Orthorhombic Al4P2AsSb from first principles

Al4P2AsSb was derived from In4P2AsSb (Amm2; itself made from InAs by substitution) by replacing In by Al.

Method
Structure relaxed by PBE in our DFT code. Also run on that structure: the hybrid HSE06 (VASP). Relaxed separately: the machine-learned potential PET-OMat-S and PBEsol+D3(BJ) (GPAW).

Computing times, on virtual CPUs of a shared Intel Xeon (Granite Rapids) server
Method | k-points | One run
PBE (our DFT code) | 6×4×4 | 46 s on 1 CPU
PBEsol+D3(BJ) (GPAW) | 6×4×4 | not given
HSE06 (VASP) | 3×2×2 | not given
PET-OMat-S | n/a | under 1 s on 1 CPU
One run is the wall time to compute the 8-atom cell from scratch, at fixed geometry with those k-points, plus any analysis of its bands, orbitals and charges, which differs between methods.

The formation energy's elemental references include orthorhombic P. The hardness isn't simulated, but is estimated as 0.151 times the shear modulus, by Teter's empirical rule. In tests on known covalent crystals, that was typically within 20% of the measured hardness, and at times 50% off. It leaves out the hardening of real samples by alloying, dopants and other defects.

Structure
The crystal is orthorhombic (Amm2). Its primitive cell in extended XYZ format, in Å:
8
Lattice="4.0567 0 0 0 4.0587 5.7425 0 -4.0587 5.7425" pbc="T T T"
P 0 2.02 2.873
P 0 -2.02 2.873
As 2.028 0 11.481
Al 2.028 2.107 4.201
Al 0 0 7.358
Al 0 0 1.47
Al 2.028 -2.107 4.201
Sb 2.028 0 5.741

Properties
Band gap (eV): PBE gives 0.54, HSE06 gives 1.20, PBEsol+D3(BJ) gives 0.31
Formation energy (eV/atom): PBE gives −0.429, PET-OMat-S gives −0.420, PBEsol+D3(BJ) gives −0.307
Volume per atom (Å³): PBE gives 23.64, PET-OMat-S gives 23.67, PBEsol+D3(BJ) gives 22.49
Bulk modulus (GPa): PBE gives 68, PET-OMat-S gives 67
Vickers hardness estimate (GPa): PBE gives 5.9, PET-OMat-S gives 5.6
Harmonic-mean electron mass (m_e): PBE gives 0.287, PBEsol+D3(BJ) gives 0.271

In PBE the gap is indirect; the valence edge is mainly Sb p.

Stability
At 0 K, PBE finds no imaginary vibration at the zone centre.